Relaxed structures: RuAl2

One point defect at a time was put into RuAl2: Ru vacancy; Al-on-Ru antisite; H interstitial. The perfect cell has 27 atoms. Its lattice was held, and the atoms relaxed.

A neutral Ru vacancy in RuAl2 (I4/mmm), 27-atom cell, relaxed in r2SCAN (VASP):
{"group": "I4/mmm", "cell": {"a": 9.365, "c": 8.44}, "sites": [["Al", "4e", 0, 0, 0.3494], ["Al", "16m", 0.1622, 0.1622, 0.1551], ["Al", "16n", 0, 0.3323, 0.34], ["Ru", "8h", 0.1675, 0.1675, 0.5], ["Ru", "8i", 0, 0.3349, 0]]}

A neutral Al-on-Ru antisite in RuAl2 (I4/mmm), 27-atom cell, relaxed in r2SCAN (VASP):
{"group": "I4/mmm", "cell": {"a": 9.365, "c": 8.44}, "sites": [["Al", "2a", 0, 0, 0], ["Al", "4e", 0, 0, 0.3456], ["Al", "16m", 0.1698, 0.1698, 0.1622], ["Al", "16n", 0, 0.334, 0.3411], ["Ru", "8h", 0.1675, 0.1675, 0.5], ["Ru", "8i", 0, 0.329, 0]]}

A neutral H interstitial in RuAl2 (I4/mmm), 27-atom cell, spin-polarized, relaxed in r2SCAN (VASP):
28
Lattice="-4.6825 -4.6825 4.2199 4.6825 -4.6825 -4.2199 4.6825 -4.6825 4.2199" pbc="T T T"
Al 4.668 -7.808 -1.358
Al 1.566 -7.818 -1.345
Al 4.674 -4.704 -1.347
Al 1.566 -1.597 -1.346
Al 1.566 -4.676 -1.134
Ru 0.006 -6.269 0.015
Ru 3.127 -6.269 0.015
Ru 6.249 -6.277 -0.013
Ru 0.007 -3.145 0.02
Ru 3.126 -3.145 0.02
Al 1.566 -7.839 1.348
Al 4.683 -7.816 1.325
Al 7.815 -7.816 1.325
Al 4.704 -4.709 1.345
Al 1.566 -4.715 1.421
Al 1.566 -1.57 1.353
H 6.249 -9.831 1.474
Al 3.147 -12.491 2.862
Al 3.142 -9.386 2.873
Al -0.027 -6.297 2.859
Al 3.16 -6.297 2.859
Ru 1.566 -4.711 4.102
Ru 1.566 -7.817 4.206
Ru -1.545 -4.709 4.214
Ru 4.678 -4.709 4.214
Al 3.111 -9.391 5.565
Al -0.026 -6.293 5.559
Al 3.159 -6.293 5.559

A neutral H interstitial in RuAl2 (I4/mmm), 27-atom cell, spin-polarized, relaxed in PBE (GPAW):
28
Lattice="-4.7304 -4.7304 4.2376 4.7304 -4.7304 -4.2376 4.7304 -4.7304 4.2376" pbc="T T T"
Al 1.582 -7.893 -1.352
Al 4.71 -7.884 -1.37
Al 4.717 -4.756 -1.355
Al 1.582 -1.619 -1.354
Al 1.582 -4.731 -1.115
Ru 0.003 -6.336 0.022
Ru 3.162 -6.336 0.022
Ru 6.313 -6.343 -0.013
Ru 0.004 -3.178 0.023
Ru 3.161 -3.178 0.023
Al 4.735 -7.906 1.332
Al 7.89 -7.906 1.332
Al 1.582 -7.927 1.358
Al 1.582 -4.763 1.439
Al 4.756 -4.758 1.356
Al 1.582 -1.584 1.36
H 6.313 -9.873 1.478
Al 3.185 -12.614 2.867
Al 3.178 -9.486 2.883
Al -0.032 -6.367 2.863
Al 3.196 -6.367 2.863
Ru 1.582 -4.76 4.097
Ru 1.582 -7.9 4.222
Ru -1.56 -4.759 4.228
Ru 4.725 -4.759 4.228
Al 3.139 -9.488 5.594
Al -0.019 -6.353 5.581
Al 3.184 -6.353 5.581
